Relaxed structures: CO2

Biaxial strain was applied to CO2 in the (010) plane. Positive strain is tensile. The atoms and the rest of the lattice relaxed, so that the only stress is the imposed one.

CO2 (Cmce), unstable to distortion according to a learned potential, relaxed in rVV10 (our DFT code):
{"group": "Cmce", "cell": {"a": 5.372, "b": 4.819, "c": 6.483}, "sites": [["C", "4a", 0, 0, 0], ["O", "8f", 0, 0.1965, 0.1065]]}

CO2 (Cmce), unstable to distortion according to a learned potential, relaxed in r2SCAN+D3(BJ) (our DFT code):
{"group": "Cmce", "cell": {"a": 5.363, "b": 4.817, "c": 6.472}, "sites": [["C", "4a", 0, 0, 0], ["O", "8f", 0, 0.1942, 0.106]]}

CO2 (Cmce), +0.75% biaxial strain in the (010) plane, relaxed in HSE06+D3 (VASP):
{"group": "Cmce", "cell": {"a": 5.622, "b": 4.946, "c": 6.612}, "sites": [["C", "4a", 0, 0, 0], ["O", "8f", 0, 0.1901, 0.1033]]}

CO2 (Cmce), +0.75% biaxial strain in the (010) plane, relaxed in rVV10 (our DFT code):
{"group": "Cmce", "cell": {"a": 5.411, "b": 4.792, "c": 6.53}, "sites": [["C", "4a", 0, 0, 0], ["O", "8f", 0, 0.1976, 0.1058]]}

CO2 (Cmce), +0.75% biaxial strain in the (010) plane, relaxed in r2SCAN+D3(BJ) (our DFT code):
{"group": "Cmce", "cell": {"a": 5.402, "b": 4.792, "c": 6.524}, "sites": [["C", "4a", 0, 0, 0], ["O", "8f", 0, 0.1951, 0.1053]]}

CO2 (Cmce), +0.75% biaxial strain in the (010) plane, relaxed in r2SCAN+D4 (our DFT code):
{"group": "Cmce", "cell": {"a": 5.408, "b": 4.799, "c": 6.53}, "sites": [["C", "4a", 0, 0, 0], ["O", "8f", 0, 0.1949, 0.1051]]}

CO2 (Cmce), +0.75% biaxial strain in the (010) plane, relaxed in PBEsol+D3 (SIESTA):
{"group": "Cmce", "cell": {"a": 5.219, "b": 4.792, "c": 6.35}, "sites": [["C", "4a", 0, 0, 0], ["O", "8f", 0, 0.1966, 0.114]]}

CO2 (Cmce), +1.5% biaxial strain in the (010) plane, relaxed in HSE06+D3 (VASP):
{"group": "Cmce", "cell": {"a": 5.664, "b": 4.917, "c": 6.661}, "sites": [["C", "4a", 0, 0, 0], ["O", "8f", 0, 0.1915, 0.1023]]}

CO2 (Cmce), +1.5% biaxial strain in the (010) plane, relaxed in rVV10 (our DFT code):
{"group": "Cmce", "cell": {"a": 5.452, "b": 4.765, "c": 6.579}, "sites": [["C", "4a", 0, 0, 0], ["O", "8f", 0, 0.1987, 0.105]]}

CO2 (Cmce), +1.5% biaxial strain in the (010) plane, relaxed in r2SCAN+D3(BJ) (our DFT code):
{"group": "Cmce", "cell": {"a": 5.442, "b": 4.77, "c": 6.572}, "sites": [["C", "4a", 0, 0, 0], ["O", "8f", 0, 0.196, 0.1045]]}

CO2 (Cmce), +1.5% biaxial strain in the (010) plane, relaxed in r2SCAN+D4 (our DFT code):
{"group": "Cmce", "cell": {"a": 5.449, "b": 4.777, "c": 6.578}, "sites": [["C", "4a", 0, 0, 0], ["O", "8f", 0, 0.1957, 0.1044]]}

CO2 (Cmce), +2.25% biaxial strain in the (010) plane, relaxed in HSE06+D3 (VASP):
{"group": "Cmce", "cell": {"a": 5.706, "b": 4.892, "c": 6.711}, "sites": [["C", "4a", 0, 0, 0], ["O", "8f", 0, 0.1923, 0.1017]]}

CO2 (Cmce), +2.25% biaxial strain in the (010) plane, relaxed in rVV10 (our DFT code):
{"group": "Cmce", "cell": {"a": 5.492, "b": 4.748, "c": 6.627}, "sites": [["C", "4a", 0, 0, 0], ["O", "8f", 0, 0.1991, 0.1045]]}

CO2 (Cmce), +2.25% biaxial strain in the (010) plane, relaxed in r2SCAN+D3(BJ) (our DFT code):
{"group": "Cmce", "cell": {"a": 5.483, "b": 4.75, "c": 6.621}, "sites": [["C", "4a", 0, 0, 0], ["O", "8f", 0, 0.1968, 0.1039]]}

CO2 (Cmce), +2.25% biaxial strain in the (010) plane, relaxed in r2SCAN+D4 (our DFT code):
{"group": "Cmce", "cell": {"a": 5.489, "b": 4.756, "c": 6.627}, "sites": [["C", "4a", 0, 0, 0], ["O", "8f", 0, 0.1965, 0.1037]]}

CO2 (Cmce), +2.25% biaxial strain in the (010) plane, relaxed in PBEsol+D3 (SIESTA):
{"group": "Cmce", "cell": {"a": 5.296, "b": 4.715, "c": 6.444}, "sites": [["C", "4a", 0, 0, 0], ["O", "8f", 0, 0.2, 0.1123]]}

CO2 (Cmce), +2.25% biaxial strain in the (010) plane, other dimensions held, relaxed in HSE06+D3 (VASP):
{"group": "Cmce", "cell": {"a": 5.706, "b": 4.97, "c": 6.711}, "sites": [["C", "4a", 0, 0, 0], ["O", "8f", 0, 0.1887, 0.1023]]}

CO2 (Cmce), +2.25% biaxial strain in the (010) plane, other dimensions held, relaxed in rVV10 (our DFT code):
{"group": "Cmce", "cell": {"a": 5.492, "b": 4.821, "c": 6.627}, "sites": [["C", "4a", 0, 0, 0], ["O", "8f", 0, 0.1964, 0.1043]]}

CO2 (Cmce), +2.25% biaxial strain in the (010) plane, other dimensions held, relaxed in r2SCAN+D3(BJ) (our DFT code):
{"group": "Cmce", "cell": {"a": 5.483, "b": 4.817, "c": 6.621}, "sites": [["C", "4a", 0, 0, 0], ["O", "8f", 0, 0.1941, 0.1038]]}

CO2 (Cmce), +2.25% biaxial strain in the (010) plane, other dimensions held, relaxed in r2SCAN+D4 (our DFT code):
{"group": "Cmce", "cell": {"a": 5.489, "b": 4.824, "c": 6.627}, "sites": [["C", "4a", 0, 0, 0], ["O", "8f", 0, 0.194, 0.1035]]}

CO2 (Cmce), +2.25% biaxial strain in the (010) plane, other dimensions held, relaxed in PBEsol+D3 (SIESTA):
{"group": "Cmce", "cell": {"a": 5.296, "b": 4.823, "c": 6.444}, "sites": [["C", "4a", 0, 0, 0], ["O", "8f", 0, 0.1948, 0.113]]}
